Relaxed structures: SrCaSTe

Films of SrCaSTe with (11-20) faces were cut to different thicknesses. Each has the bulk's composition, and bare surfaces. The in-plane lattice was held at the bulk's, and all atoms relaxed.

The (11-20) surface of SrCaSTe (R3m), 11.0 Å film, relaxed in PBE (VASP):
20
Lattice="7.6705 -0.0003 0 -2.5075 7.1708 0 0 0 21.7688" pbc="T T F"
Te 4.03 5.359 6.205
Sr 3.572 0.042 6.556
S 1.182 1.814 6.719
Ca -1.049 3.544 6.8
Ca 0.125 0.011 8.55
Sr 2.479 3.607 8.603
S -0.018 5.375 8.636
Te 5.174 1.746 8.713
S 1.211 1.824 10.884
Ca -1.041 3.588 10.884
Te 4.013 5.433 10.884
Sr 1.044 7.109 10.884
Te 5.174 1.746 13.056
S -0.018 5.375 13.133
Ca 0.125 0.011 13.218
Sr 2.479 3.607 13.166
S 1.182 1.814 15.05
Ca -1.049 3.544 14.969
Sr 3.572 0.042 15.212
Te 4.03 5.359 15.564
